Relaxed structures: In3PSb2

One point defect at a time was put into In3PSb2: In-on-P antisite (site 1 of 2); P-on-In antisite (site 4 of 6); In vacancy (site 5 of 6). The perfect cell has 36 atoms. Its lattice was held, and the atoms relaxed.

In3PSb2 (P3m1), relaxed in r2SCAN (VASP):
{"group": "P3m1", "cell": {"a": 4.485, "c": 22.019}, "sites": [["In", "1a", 0, 0, 0.0005], ["In", "1a", 0, 0, 0.5001], ["In", "1b", "1/3", "2/3", 0.3517], ["In", "1b", "1/3", "2/3", 0.8247], ["In", "1c", "2/3", "1/3", 0.1763], ["In", "1c", "2/3", "1/3", 0.6486], ["P", "1a", 0, 0, 0.6166], ["P", "1b", "1/3", "2/3", 0.4677], ["Sb", "1a", 0, 0, 0.1287], ["Sb", "1b", "1/3", "2/3", 0.9532], ["Sb", "1c", "2/3", "1/3", 0.3041], ["Sb", "1c", "2/3", "1/3", 0.7778]]}

In3PSb2 (P3m1), relaxed in PBEsol (VASP):
{"group": "P3m1", "cell": {"a": 4.46, "c": 21.894}, "sites": [["In", "1a", 0, 0, 0.0005], ["In", "1a", 0, 0, 0.4999], ["In", "1b", "1/3", "2/3", 0.3529], ["In", "1b", "1/3", "2/3", 0.8241], ["In", "1c", "2/3", "1/3", 0.1769], ["In", "1c", "2/3", "1/3", 0.6473], ["P", "1a", 0, 0, 0.6171], ["P", "1b", "1/3", "2/3", 0.4687], ["Sb", "1a", 0, 0, 0.1286], ["Sb", "1b", "1/3", "2/3", 0.9526], ["Sb", "1c", "2/3", "1/3", 0.3045], ["Sb", "1c", "2/3", "1/3", 0.7769]]}

A neutral In-on-P antisite (site 1 of 2) in In3PSb2 (P3m1), 36-atom cell, relaxed in r2SCAN (VASP):
36
Lattice="0 7.7675 0 -6.7268 -3.8837 0 0 0 22.0187" pbc="T T T"
In -4.483 -0.001 -0.001
In -2.241 3.882 0
In 0 7.766 -0.001
Sb -4.483 -0.021 2.822
Sb -6.709 3.892 2.822
Sb -2.261 3.894 2.823
In -2.223 -1.284 3.86
In -4.485 2.566 3.86
In -0.019 2.599 3.856
Sb -4.483 2.524 6.679
Sb -0.053 2.619 6.675
Sb -2.186 6.503 6.679
In -4.484 5.177 7.482
In -6.725 1.293 7.818
In -2.241 1.293 7.818
In -4.486 -2.589 10.34
P -2.242 1.294 10.348
P 0 5.177 10.348
In -4.484 0.124 10.99
In -2.136 3.821 10.991
In -0.108 7.704 10.99
P -4.484 0.015 13.597
P -2.228 3.874 13.598
P -0.013 7.758 13.597
In -6.719 -1.3 14.259
In -4.484 2.596 14.259
In -2.248 6.468 14.259
Sb -6.722 -1.298 17.126
Sb -4.484 2.594 17.126
Sb -2.247 6.469 17.126
In -2.242 1.293 18.146
In 0.001 5.177 18.146
In -4.484 5.177 18.162
Sb -2.241 1.294 20.981
Sb -4.484 5.177 20.986
Sb 0.001 5.177 20.981

A neutral In-on-P antisite (site 1 of 2) in In3PSb2 (P3m1), 36-atom cell, relaxed in PBEsol (VASP):
36
Lattice="0 7.7252 0 -6.6902 -3.8626 0 0 0 21.8942" pbc="T T T"
In -4.46 0 -0.001
In -2.229 3.861 -0.001
In -0.001 7.724 -0.001
Sb -6.671 -3.851 2.805
Sb -4.462 -0.024 2.805
Sb -2.252 3.874 2.805
In -2.211 -1.275 3.842
In -4.462 2.551 3.842
In -0.022 2.587 3.843
Sb -4.458 2.512 6.644
Sb -0.05 2.603 6.645
Sb -2.175 6.466 6.644
In -4.457 5.147 7.464
In -6.688 1.286 7.779
In -2.228 1.285 7.779
In -4.462 -2.575 10.291
P -2.23 1.287 10.301
P -0.001 5.149 10.301
In -0.108 -0.063 10.925
In -4.46 0.124 10.925
In -2.124 3.801 10.925
P -4.459 0.013 13.521
P -2.217 3.854 13.521
P -0.012 7.717 13.521
In -6.682 -1.293 14.169
In -4.459 2.582 14.17
In -2.236 6.433 14.17
Sb -6.683 -1.292 17.019
Sb -4.458 2.58 17.02
Sb -2.234 6.432 17.02
In -6.688 1.286 18.038
In -2.228 1.285 18.038
In -4.459 5.149 18.058
Sb -2.23 1.286 20.855
Sb -4.46 5.149 20.863
Sb 0 5.149 20.855

A neutral P-on-In antisite (site 4 of 6) in In3PSb2 (P3m1), 36-atom cell, relaxed in r2SCAN (VASP):
{"group": "P31m", "cell": {"a": 7.767, "c": 22.019}, "sites": [["In", "1a", 0, 0, 0.9998], ["In", "2b", "1/3", "2/3", 0.0009], ["In", "2b", "1/3", "2/3", 0.501], ["In", "3c", 0, 0.3332, 0.1788], ["In", "3c", 0, 0.3332, 0.6437], ["In", "3c", 0, 0.6636, 0.8224], ["In", "3c", 0, 0.6705, 0.3567], ["P", "1a", 0, 0, 0.4972], ["P", "1a", 0, 0, 0.6009], ["P", "2b", "1/3", "2/3", 0.6171], ["P", "3c", 0, 0.6666, 0.473], ["Sb", "1a", 0, 0, 0.1294], ["Sb", "2b", "1/3", "2/3", 0.13], ["Sb", "3c", 0, 0.3289, 0.7742], ["Sb", "3c", 0, 0.3358, 0.3077], ["Sb", "3c", 0, 0.6654, 0.9519]]}

A neutral P-on-In antisite (site 4 of 6) in In3PSb2 (P3m1), 36-atom cell, relaxed in PBEsol (VASP):
{"group": "P31m", "cell": {"a": 7.725, "c": 21.894}, "sites": [["In", "1a", 0, 0, 0.9997], ["In", "2b", "1/3", "2/3", 0.001], ["In", "2b", "1/3", "2/3", 0.5012], ["In", "3c", 0, 0.3318, 0.643], ["In", "3c", 0, 0.3332, 0.179], ["In", "3c", 0, 0.6633, 0.8221], ["In", "3c", 0, 0.6707, 0.3572], ["P", "1a", 0, 0, 0.4957], ["P", "1a", 0, 0, 0.6003], ["P", "2b", "1/3", "2/3", 0.6174], ["P", "3c", 0, 0.6709, 0.4739], ["Sb", "1a", 0, 0, 0.1295], ["Sb", "2b", "1/3", "2/3", 0.13], ["Sb", "3c", 0, 0.3286, 0.7736], ["Sb", "3c", 0, 0.3361, 0.308], ["Sb", "3c", 0, 0.6652, 0.9516]]}

A neutral In vacancy (site 5 of 6) in In3PSb2 (P3m1), 36-atom cell, relaxed in r2SCAN (VASP):
{"group": "P31m", "cell": {"a": 7.767, "c": 22.019}, "sites": [["In", "1a", 0, 0, 0.1781], ["In", "2b", "1/3", "2/3", 0.1788], ["In", "2b", "1/3", "2/3", 0.6621], ["In", "3c", 0, 0.2566, 0.8197], ["In", "3c", 0, 0.3335, 0.3557], ["In", "3c", 0, 0.6698, 0.0005], ["In", "3c", 0, 0.6704, 0.5053], ["P", "3c", 0, 0.3351, 0.4725], ["P", "3c", 0, 0.6744, 0.6226], ["Sb", "1a", 0, 0, 0.3073], ["Sb", "1a", 0, 0, 0.6672], ["Sb", "2b", "1/3", "2/3", 0.3074], ["Sb", "2b", "1/3", "2/3", 0.7905], ["Sb", "3c", 0, 0.3335, 0.951], ["Sb", "3c", 0, 0.6656, 0.13]]}

A neutral In vacancy (site 5 of 6) in In3PSb2 (P3m1), 36-atom cell, relaxed in PBEsol (VASP):
{"group": "P31m", "cell": {"a": 7.725, "c": 21.894}, "sites": [["In", "1a", 0, 0, 0.178], ["In", "2b", "1/3", "2/3", 0.1789], ["In", "2b", "1/3", "2/3", 0.6621], ["In", "3c", 0, 0.2536, 0.8177], ["In", "3c", 0, 0.3335, 0.3571], ["In", "3c", 0, 0.6705, 0.5059], ["In", "3c", 0, 0.6708, 0.9996], ["P", "3c", 0, 0.3354, 0.4741], ["P", "3c", 0, 0.6737, 0.6237], ["Sb", "1a", 0, 0, 0.3075], ["Sb", "1a", 0, 0, 0.6688], ["Sb", "2b", "1/3", "2/3", 0.3077], ["Sb", "2b", "1/3", "2/3", 0.791], ["Sb", "3c", 0, 0.3341, 0.9489], ["Sb", "3c", 0, 0.6654, 0.1294]]}
